Monoclinic Ni3Fe4 from first principles

Ni3Fe4 was built from Ni3Sn4 (C2/m) by replacing Sn by Fe.

Method
We optimised the atoms and lattice with plane-wave PBEsol in our DFT code, keeping the symmetry. For comparison we relaxed it with the machine-learned potential PET-OMat-S and r2SCAN (our DFT code).

Computing times, on virtual CPUs of a shared Intel Xeon (Granite Rapids) server
Method | k-points | One run
PBEsol (our DFT code) | 10×10×7 | 3.8 min on 4 CPUs
r2SCAN (our DFT code) | 10×10×7 | 1.7 min on 8 CPUs
PET-OMat-S | n/a | under 1 s on 1 CPU
One run is the wall time to compute the 7-atom cell from scratch, at fixed geometry with those k-points, plus any analysis of its bands, orbitals and charges, which differs between methods.

The cell's proportions changed by 96% as it relaxed. A machine-learned potential finds that this structure, once disturbed, distorts and gains at least 110 meV per atom. The density of states is a broadened average over interpolated bands, and can be 20% or more from the value at the Fermi level itself. Bulk Ni3Fe4 was computed with parallel spins. At its relaxed geometry under PBEsol, the lower of two antiparallel starts ends about 35 meV per magnetic atom higher, and no other order was tried.

Structure
data_Ni3Fe4
_symmetry_space_group_name_H-M 'C2/m'
_symmetry_Int_Tables_number 12
_cell_length_a 12.31
_cell_length_b 2.41
_cell_length_c 5.878
_cell_angle_alpha 90
_cell_angle_beta 117.53
_cell_angle_gamma 90
loop_
_atom_site_label
_atom_site_fract_x
_atom_site_fract_y
_atom_site_fract_z
Ni1 0 0 0
Ni2 0.2143 0 0.2968
Fe1 0.5668 0 0.4062
Fe2 0.1476 0 0.8427

Properties
Formation energy (eV/atom): PBEsol gives 0.119, PET-OMat-S gives 0.088, r2SCAN gives 0.059
Spin moment per atom (μB): PBEsol gives 1.66, r2SCAN gives 1.94
Volume per atom (Å³): PBEsol gives 11.04, PET-OMat-S gives 11.54, r2SCAN gives 11.62
Density of states at E_F (states/eV per atom): PBEsol gives 1.08, r2SCAN gives 0.67

It has no band gap in PBEsol, and the states at the Fermi level are mainly Fe d and Ni d. Local-orbital LDA in the program CP2K has no result, as it didn't converge within the allowed steps.

Stability
At 0 K, PBEsol finds it unstable, with imaginary vibration at the zone centre (down to 68i cm⁻¹). In PBEsol it is unstable against its elements.